Relaxed structures: RuCoNiAl3

In RuCoNiAl3, every Ru atom was replaced by Rh or Pt. Each began in the structure of RuCoNiAl3, and the atoms and the lattice relaxed within its symmetry.

PtCoNiAl3 (P4mm), relaxed in PBEsol:
{"group": "P4mm", "cell": {"a": 2.839, "c": 9.252}, "sites": [["Al", "1b", 0.5, 0.5, 0.1881], ["Al", "1b", 0.5, 0.5, 0.5024], ["Al", "1b", 0.5, 0.5, 0.8091], ["Co", "1a", 0, 0, 0.6576], ["Ni", "1a", 0, 0, 0.346], ["Pt", "1a", 0, 0, 0.9968]]}
